Crystal record: Li2SnV3O8 (Cc)

The starting structure is Materials Project mp-776870.

VASP relaxed the atoms and the lattice in PBE+U, with PBE PAW potentials (Li_sv, O, V_pv, Sn_d), a 520 eV cutoff, Gaussian smearing of 0.05 eV, U = 3.25 eV on V d and 5×5×2 k-points along the computed cell's own vectors. r2SCAN was run once at that geometry, with no U, from the same starting spins. The spins are collinear and spin–orbit coupling is left out, so no moment has an orbital part. An atom's moment is the part within a sphere round it, so the atoms' moments needn't add up to the cell's. In a test, such moments on V to Ni lay typically 0.2 to 0.4 μB from measured ordered moments. In a test, a search of spin orders like the one below ended with antiparallel spins for three in four known antiferromagnets, and with parallel ones for seven in eight ferromagnets.

Computing times, on virtual CPUs of a shared Intel Xeon server
Method | k-points | Work | Runs | Total CPU time
PBE+U (VASP) | 5×5×2 | 1 cell of 28 atoms, relaxed | 4 | 13 h
r2SCAN (VASP) | 5×5×2 | 1 cell of 28 atoms, fixed geometry | 1 | 2.3 h
A total includes any relaxation, mostly from another method's geometry, and further runs for band edges, spin states, other properties or references, whose cells and meshes can differ.

The PBE+U formation energy is against the pure elements, each relaxed by the same method but with no U on V. It includes the fitted corrections of Wang et al. (2021) that the Materials Project uses: −0.687 eV for each O and −1.700 eV for each V. In a test on known compounds, such values lay typically 0.05 eV per atom from measured enthalpies, and over 0.18 in one case of ten. It doesn't show whether the crystal is stable against other compounds.

The crystal is monoclinic, Cc (No. 9), with a = 5.968 Å, b = 10.420 Å, c = 9.801 Å, β = 90.1°. These and the sites are of the conventional cell, and the computed one has 28 atoms.

Element | Site | Position | Spin moment in PBE+U (μB) | Spin moment in r2SCAN (μB)
Li | 4a | 0.4928, 0.1669, 0.1044 | 0.00 | 0.00
Li | 4a | 0.0093, 0.0017, 0.0066 | 0.00 | 0.00
O | 4a | 0.2441, 0.0804, 0.3987 | 0.01 | 0.01
O | 4a | 0.4922, 0.0164, 0.6593 | −0.01 | 0.00
O | 4a | 0.4828, 0.1601, 0.8946 | −0.03 | −0.04
O | 4a | 0.0135, 0.0057, 0.6920 | −0.02 | −0.02
O | 4a | 0.2623, 0.5796, 0.4011 | −0.02 | −0.02
O | 4a | 0.2693, 0.2392, 0.6605 | −0.01 | −0.01
O | 4a | 0.2242, 0.2598, 0.1626 | −0.01 | −0.01
O | 4a | 0.0037, 0.1607, 0.9028 | 0.01 | 0.02
V | 4a | 0.2594, 0.0869, 0.7807 | 1.10 | 1.25
V | 4a | 0.4996, 0.6692, 0.2874 | 1.85 | 1.72
V | 4a | 0.2452, 0.4152, 0.2874 | 1.85 | 1.72
Sn | 4a | 0.0015, 0.3329, 0.0079 | 0.03 | 0.04

Net spin moment of the 28-atom cell: PBE+U gives 10.00 μB, r2SCAN gives 10.00 μB
Formation energy: PBE+U gives −2.437 eV/atom
Volume: PBE+U gives 10.88 Å³ per atom

In PBE+U the state given has parallel spins, and a gap at the computed k-points. Its spins started with sizes of 3 μB on V. The crystal was first relaxed from a start with parallel spins, and two other patterns of signs were then tried at that geometry. The first state is the one given. The nearest other had antiparallel spins that cancel, and lay within 1 meV per atom of V of it, above or below. So small a difference leaves the true order open. The relaxation kept the symmetry of the atoms and their starting spins. Any distortions of under 0.02 Å were then averaged out.